Crystal record: Pb2GeSi7 (Imm2)

This crystal was built from Sn2GeSi7 (Imm2; itself made from Si by substitution) by replacing Sn by Pb.

How was it computed?
Structure relaxed by r2SCAN in our DFT code. Relaxed separately: PBEsol (our DFT code).

Computing times, on virtual CPUs of a shared AMD EPYC server
Method | k-points | One run
r2SCAN (our DFT code) | 8×8×8 | 2.3 min on 1 CPU
PBEsol (our DFT code) | 8×8×8 | 1.8 min on 1 CPU
MS2 (VASP) | 8×8×8 | not given
TASK (VASP) | 8×8×8 | not given
HSE06 (our DFT code) | 8×8×8 | 70 s on 16 CPUs
One run is the wall time to compute the 10-atom cell from scratch, at fixed geometry with those k-points, plus any analysis of its bands, orbitals and charges, which differs between methods.

For the thermal conductivity, force constants were fitted to randomly displaced supercells, with k-meshes of their own, for the phonons' Boltzmann equation with three-phonon, four-phonon and isotope scattering. The crystal is perfect, ordered and at its 0 K volume, and conduction and scattering by electrons are left out. With r2SCAN or PBEsol, half of about 90 measured crystals came within a fifth and nine in ten within a factor of 2, not counting the softest and most anharmonic, for which no value is given. Where a gap was too narrow for Born charges, long-range dipole forces are left out, which in tests changed a value by up to about 10%. A random alloy can conduct several times less than an ordered one, and tens of times less if its masses differ widely. A learned potential lacks long-range dipole forces, and is typically 10 to 25% from DFT.

Where are the atoms?
The crystal is orthorhombic (Imm2). Its primitive cell in JSON:
{"lattice_angstrom": [[0.0, -4.034, 0.0], [-4.0482, 0.0, 0.0], [2.0241, -2.017, -14.5347]], "species": ["Si", "Si", "Si", "Si", "Si", "Si", "Si", "Ge", "Pb", "Pb"], "fractional": [[0.6603, 0.8397, 0.6795], [0.2496, 0.2504, 0.5008], [0.7044, 0.2956, 0.5913], [0.839, 0.661, 0.322], [0.2947, 0.7053, 0.4107], [0.0459, 0.4541, 0.9083], [0.5016, 0.4984, 0.9969], [0.4556, 0.0444, 0.0889], [0.103, 0.897, 0.7941], [0.8961, 0.1039, 0.2078]]}

What does the calculation predict?
Property | Method and value
Formation energy (eV/atom) | r2SCAN gives 0.226, PBEsol gives 0.239
Volume per atom (Å³) | r2SCAN gives 23.74, PBEsol gives 23.55
Mean lattice thermal conductivity at 300 K (W/(m K)) | r2SCAN gives 22.3, PBEsol gives 15.6
Bulk modulus (GPa) | PBEsol gives 70

It has no band gap in r2SCAN.

What is known of its stability?
At 0 K, r2SCAN finds no imaginary vibration at the zone centre. In r2SCAN it is unstable against its elements.